Triclinic Ba4EuTi2N6 from first principles

The starting structure is that of Ba5Ti2N6 (P-1), with the Ba on one of its sites replaced by Eu.

Method
VASP relaxed the atoms and the lattice in PBE+U, with PBE PAW potentials (N, Ti_pv, Ba_sv_GW, Eu), a 520 eV cutoff, Gaussian smearing of 0.05 eV, U = 6 eV on Eu f and 4×3×3 k-points along the computed cell's own vectors. The spins are collinear and spin–orbit coupling is left out, so no moment has an orbital part. An atom's moment is the part within a sphere round it, so the atoms' moments needn't add up to the cell's. In a test, a search of spin orders like the one below ended with antiparallel spins for three in four known antiferromagnets, and with parallel ones for seven in eight ferromagnets.

Computing times, on virtual CPUs of a shared server
Method | k-points | Work | Runs | Total CPU time
PBE+U (VASP) | 4×3×3 | 1 cell of 26 atoms, relaxed | 6 | 21 h
A total includes any relaxation, mostly from another method's geometry, and further runs for band edges, spin states, other properties or references, whose cells and meshes can differ.

The PBE+U formation energy is against the pure elements, each relaxed by the same method. It includes the fitted corrections of Wang et al. (2021) that the Materials Project uses: −0.361 eV for each N. In a test on known compounds, such values lay typically 0.05 eV per atom from measured enthalpies, and over 0.18 in one case of ten. It doesn't show whether the crystal is stable against other compounds.

Structure
The crystal is triclinic, P-1 (No. 2), with a = 6.471 Å, b = 9.481 Å, c = 9.724 Å, α = 105.8°, β = 103.5°, γ = 107.9°. These and the sites are of the conventional cell, and the computed one has 26 atoms.

Element | Site | Position | Spin moment in PBE+U (μB)
N | 2i | 0.7413, 0.2903, 0.3295 | 0.00
N | 2i | 0.2277, 0.1899, 0.1569 | −0.02
N | 2i | 0.2467, 0.5645, 0.1653 | −0.04
N | 2i | 0.2396, 0.2483, 0.8026 | −0.02
N | 2i | 0.5782, 0.0720, 0.7569 | −0.02
N | 2i | 0.3867, 0.2067, 0.5023 | 0.00
Ti | 2i | 0.4840, 0.2428, 0.7213 | 0.00
Ti | 2i | 0.4330, 0.1520, 0.3029 | 0.00
Ba | 2i | 0.5855, 0.4128, 0.1272 | 0.01
Ba | 2i | 0.1595, 0.8680, 0.4475 | 0.00
Ba | 2i | 0.2018, 0.4460, 0.3885 | 0.00
Ba | 2i | 0.7916, 0.0117, 0.1236 | 0.00
Eu | 2i | 0.0105, 0.7067, 0.0464 | 6.70

Results
Net spin moment of the 26-atom cell: PBE+U gives 14.00 μB
Formation energy: PBE+U gives −1.227 eV/atom
Volume: PBE+U gives 19.72 Å³ per atom

In PBE+U the state given has parallel spins, and a gap at the computed k-points. Its spins started with sizes of 0.6 μB on Ti and 7 μB on Eu. The crystal was first relaxed from a start with parallel spins, and one other pattern of signs was then tried at that geometry. The first state is the one given. The other had antiparallel spins that cancel, and lay 3 meV per atom of Eu above it. So small a difference leaves the true order open. The relaxation kept the symmetry of the atoms and their starting spins. Any distortions of under 0.02 Å were then averaged out.